Relaxed structures: MnGa2O4

One point defect at a time was put into MnGa2O4: O vacancy; Mn vacancy; Ga vacancy (site 1 of 2). The perfect cell has 35 atoms. Its lattice was held, and the atoms relaxed.

MnGa2O4 (I-4), spin-polarized, relaxed in r2SCAN:
{"group": "I-4", "cell": {"a": 4.73, "c": 8.441}, "sites": [["Ga", "2b", 0, 0, 0.5], ["Ga", "2c", 0, 0.5, 0.25], ["Mn", "2a", 0, 0, 0], ["O", "8g", 0.199, 0.2644, 0.3829]]}

MnGa2O4 (I-4), spin-polarized, relaxed in PBEsol:
{"group": "I-4", "cell": {"a": 4.693, "c": 8.512}, "sites": [["Ga", "2b", 0, 0, 0.5], ["Ga", "2c", 0, 0.5, 0.25], ["Mn", "2a", 0, 0, 0], ["O", "8g", 0.2038, 0.2647, 0.383]]}

MnGa2O4 (I-4), spin-polarized, relaxed in r2SCAN+rVV10:
{"group": "I-4", "cell": {"a": 4.715, "c": 8.389}, "sites": [["Ga", "2b", 0, 0, 0.5], ["Ga", "2c", 0, 0.5, 0.25], ["Mn", "2a", 0, 0, 0], ["O", "8g", 0.2012, 0.2628, 0.382]]}

A neutral O vacancy in MnGa2O4 (I-4), 35-atom cell, spin-polarized, relaxed in r2SCAN:
34
Lattice="0 0 -8.4408 2.3649 7.0947 -4.2204 7.0947 -2.3649 4.2204" pbc="T T T"
O 1.147 3.277 -9.417
Ga 2.386 2.325 -8.409
Mn 4.805 4.669 -8.438
O 3.344 3.652 -7.503
O 1.395 1.119 -7.43
O 8.014 3.649 -7.42
Ga 2.4 4.802 -6.39
Ga 7.077 4.796 -6.299
Ga 2.081 -0.067 -6.141
O 5.981 -0.952 -5.263
O 3.426 0.912 -5.257
O 5.962 3.844 -5.176
O 3.479 5.684 -5.19
Ga 0.149 0.029 -4.429
Ga 4.721 0.01 -4.305
Mn 2.384 2.395 -4.295
Mn 7.123 2.384 -4.262
Mn 7.084 -2.344 -4.213
Ga 4.693 4.731 -4.153
O 8.645 3.505 -3.402
O 3.781 -1.253 -3.297
O 0.998 1.257 -3.283
O 5.661 1.258 -3.306
O 3.763 3.449 -3.181
O 5.513 5.967 -3.055
Ga 4.724 2.285 -2.104
O 8.373 1.491 -1.043
O 5.855 3.267 -1.009
O 5.796 -1.362 -0.935
O 3.659 1.366 -0.917
Ga 7.122 2.363 0.009
Mn 4.665 -0.049 0.235
O 6.197 1.116 1.012
Ga 7.159 -0.032 2.091

A neutral O vacancy in MnGa2O4 (I-4), 35-atom cell, spin-polarized, relaxed in PBEsol:
34
Lattice="0 0 -8.5122 2.3464 7.0392 -4.2561 7.0392 -2.3464 4.2561" pbc="T T T"
O 1.133 3.269 -9.499
Ga 2.364 2.308 -8.479
Mn 4.753 4.654 -8.511
O 3.335 3.636 -7.573
O 1.367 1.113 -7.48
O 7.972 3.614 -7.483
Ga 7.018 4.748 -6.355
Ga 2.377 4.771 -6.439
Ga 2.08 -0.077 -6.195
O 5.946 -0.973 -5.29
O 3.405 0.925 -5.293
O 5.912 3.783 -5.224
O 3.45 5.668 -5.234
Ga 0.154 0.018 -4.467
Ga 4.693 0.01 -4.332
Mn 2.363 2.373 -4.335
Mn 7.067 2.362 -4.298
Mn 7.035 -2.328 -4.223
Ga 4.657 4.696 -4.195
O 8.55 3.475 -3.43
O 3.73 -1.244 -3.321
O 1.015 1.241 -3.314
O 5.641 1.255 -3.323
O 3.708 3.426 -3.215
O 5.505 5.93 -3.103
Ga 4.681 2.278 -2.121
O 8.306 1.458 -1.05
O 5.796 3.273 -1.006
O 5.751 -1.34 -0.95
O 3.629 1.338 -0.928
Ga 7.06 2.343 0.008
Mn 4.635 -0.053 0.209
O 6.126 1.094 1.013
Ga 7.102 -0.042 2.108

A neutral O vacancy in MnGa2O4 (I-4), 35-atom cell, spin-polarized, relaxed in r2SCAN+rVV10:
34
Lattice="0 0 -8.3894 2.3575 7.0724 -4.1947 7.0724 -2.3575 4.1947" pbc="T T T"
O 1.154 3.274 -9.362
Ga 2.383 2.316 -8.352
Mn 4.78 4.67 -8.414
O 3.347 3.64 -7.456
O 1.38 1.12 -7.376
O 7.995 3.636 -7.366
Ga 2.396 4.788 -6.351
Ga 7.048 4.788 -6.261
Ga 2.069 -0.07 -6.098
O 5.956 -0.96 -5.247
O 3.424 0.922 -5.246
O 3.476 5.675 -5.159
O 5.936 3.824 -5.15
Ga 0.147 0.027 -4.402
Ga 4.706 0.01 -4.288
Mn 2.378 2.388 -4.276
Mn 7.059 -2.335 -4.19
Mn 7.101 2.377 -4.237
Ga 4.676 4.711 -4.122
O 8.609 3.501 -3.375
O 3.757 -1.241 -3.28
O 1.01 1.244 -3.258
O 5.652 1.245 -3.285
O 3.74 3.438 -3.15
O 5.501 5.935 -3.018
Ga 4.708 2.267 -2.088
O 8.34 1.48 -1.044
O 5.84 3.265 -1.013
O 5.78 -1.346 -0.93
O 3.644 1.343 -0.909
Ga 7.098 2.36 0.009
Mn 4.65 -0.054 0.255
O 6.173 1.12 1.015
Ga 7.144 -0.032 2.078

A neutral Mn vacancy in MnGa2O4 (I-4), 35-atom cell, spin-polarized, relaxed in r2SCAN:
{"group": "C2", "cell": {"a": 14.957, "b": 8.441, "c": 10.576, "beta": 135.0}, "sites": [["Ga", "2a", 0, 0.7628, 0], ["Ga", "2b", 0, 0.5136, 0.5], ["Ga", "4c", 0.0837, 0.0043, 0.8696], ["Ga", "4c", 0.0957, 0.256, 0.4189], ["Ga", "4c", 0.1902, 0.4821, 0.2961], ["Ga", "4c", 0.2007, 0.7434, 0.8016], ["Mn", "4c", 0.1076, 0.5008, 0.9087], ["Mn", "4c", 0.1972, 0.0678, 0.2959], ["O", "4c", 0.0447, 0.138, 0.7049], ["O", "4c", 0.0522, 0.909, 0.1781], ["O", "4c", 0.0562, 0.3817, 0.2374], ["O", "4c", 0.0631, 0.6233, 0.7012], ["O", "4c", 0.1308, 0.6137, 0.1063], ["O", "4c", 0.1431, 0.4136, 0.5772], ["O", "4c", 0.1661, 0.0966, 0.0904], ["O", "4c", 0.2198, 0.104, 0.4959], ["O", "4c", 0.2213, 0.8902, 0.944], ["O", "4c", 0.2224, 0.7938, 0.6555]]}

A neutral Mn vacancy in MnGa2O4 (I-4), 35-atom cell, spin-polarized, relaxed in PBEsol:
{"group": "C2", "cell": {"a": 14.84, "b": 8.512, "c": 10.493, "beta": 135.0}, "sites": [["Ga", "2a", 0, 0.5136, 0], ["Ga", "2b", 0, 0.7608, 0.5], ["Ga", "4c", 0.082, 0.0025, 0.3666], ["Ga", "4c", 0.0951, 0.2545, 0.9194], ["Ga", "4c", 0.1891, 0.4791, 0.7947], ["Ga", "4c", 0.2033, 0.7416, 0.3048], ["Mn", "4c", 0.1084, 0.5019, 0.4088], ["Mn", "4c", 0.1968, 0.0654, 0.796], ["O", "4c", 0.0454, 0.1353, 0.2022], ["O", "4c", 0.0524, 0.3821, 0.7346], ["O", "4c", 0.0547, 0.906, 0.6814], ["O", "4c", 0.0629, 0.6237, 0.2028], ["O", "4c", 0.1313, 0.6111, 0.6044], ["O", "4c", 0.1444, 0.4125, 0.0794], ["O", "4c", 0.1639, 0.0945, 0.5887], ["O", "4c", 0.22, 0.1022, 0.9966], ["O", "4c", 0.2232, 0.8904, 0.446], ["O", "4c", 0.224, 0.79, 0.1554]]}

A neutral Mn vacancy in MnGa2O4 (I-4), 35-atom cell, spin-polarized, relaxed in r2SCAN+rVV10:
{"group": "C2", "cell": {"a": 14.91, "b": 8.389, "c": 10.543, "beta": 135.0}, "sites": [["Ga", "2a", 0, 0.7631, 0], ["Ga", "2b", 0, 0.5151, 0.5], ["Ga", "4c", 0.0832, 0.0051, 0.8685], ["Ga", "4c", 0.0959, 0.255, 0.4216], ["Ga", "4c", 0.1903, 0.481, 0.2964], ["Ga", "4c", 0.2003, 0.7442, 0.802], ["Mn", "4c", 0.1069, 0.4998, 0.908], ["Mn", "4c", 0.1967, 0.0696, 0.2952], ["O", "4c", 0.0448, 0.1362, 0.7014], ["O", "4c", 0.053, 0.9093, 0.1793], ["O", "4c", 0.0564, 0.3781, 0.2376], ["O", "4c", 0.0616, 0.6248, 0.701], ["O", "4c", 0.1311, 0.6132, 0.1064], ["O", "4c", 0.1439, 0.4142, 0.5796], ["O", "4c", 0.1644, 0.0995, 0.0884], ["O", "4c", 0.22, 0.7933, 0.6528], ["O", "4c", 0.2205, 0.1044, 0.4968], ["O", "4c", 0.222, 0.8897, 0.9471]]}

A neutral Ga vacancy (site 1 of 2) in MnGa2O4 (I-4), 35-atom cell, spin-polarized, relaxed in r2SCAN:
{"group": "I-4", "cell": {"a": 10.576, "c": 8.441}, "sites": [["Ga", "2c", 0, 0.5, 0.25], ["Ga", "8g", 0.099, 0.2974, 0.9922], ["Ga", "8g", 0.1075, 0.8095, 0.7451], ["Mn", "2a", 0, 0, 0], ["Mn", "8g", 0.0968, 0.3018, 0.5142], ["O", "8g", 0.0306, 0.6289, 0.1054], ["O", "8g", 0.0312, 0.1646, 0.875], ["O", "8g", 0.0684, 0.6693, 0.6212], ["O", "8g", 0.0685, 0.1778, 0.373], ["O", "8g", 0.2277, 0.7643, 0.901]]}

A neutral Ga vacancy (site 1 of 2) in MnGa2O4 (I-4), 35-atom cell, spin-polarized, relaxed in PBEsol:
{"group": "I-4", "cell": {"a": 10.493, "c": 8.512}, "sites": [["Ga", "2c", 0, 0.5, 0.25], ["Ga", "8g", 0.0986, 0.297, 0.9919], ["Ga", "8g", 0.1075, 0.81, 0.7449], ["Mn", "2a", 0, 0, 0], ["Mn", "8g", 0.0965, 0.3021, 0.5148], ["O", "8g", 0.0321, 0.1621, 0.8748], ["O", "8g", 0.0325, 0.6298, 0.1055], ["O", "8g", 0.0671, 0.6685, 0.6214], ["O", "8g", 0.0682, 0.1787, 0.375], ["O", "8g", 0.2281, 0.763, 0.9006]]}

A neutral Ga vacancy (site 1 of 2) in MnGa2O4 (I-4), 35-atom cell, spin-polarized, relaxed in r2SCAN+rVV10:
{"group": "I-4", "cell": {"a": 10.543, "c": 8.389}, "sites": [["Ga", "2c", 0, 0.5, 0.25], ["Ga", "8g", 0.0979, 0.2971, 0.9907], ["Ga", "8g", 0.1082, 0.8125, 0.7426], ["Mn", "2a", 0, 0, 0], ["Mn", "8g", 0.097, 0.3021, 0.5195], ["O", "8g", 0.0318, 0.1632, 0.8724], ["O", "8g", 0.0319, 0.6292, 0.1046], ["O", "8g", 0.0658, 0.1777, 0.3778], ["O", "8g", 0.0691, 0.6684, 0.6243], ["O", "8g", 0.2282, 0.766, 0.8994]]}
